Relaxed structures: NbV2Si6

In NbV2Si6, every V atom was replaced by Ti, Cr, Mo or Ta. Each began in the structure of NbV2Si6, and the atoms and the lattice relaxed within its symmetry.

NbTa2Si6 (C222), held on the lattice of NbV2Si6, relaxed in PBE (GPAW):
{"group": "C222", "cell": {"a": 4.691, "b": 8.052, "c": 6.457}, "sites": [["Nb", "2c", 0, 0.5, 0.5], ["Si", "4h", 0, 0.1594, 0.5], ["Si", "8l", 0.2393, 0.0795, 0.8322], ["Ta", "4k", 0.25, 0.25, 0.1658]]}
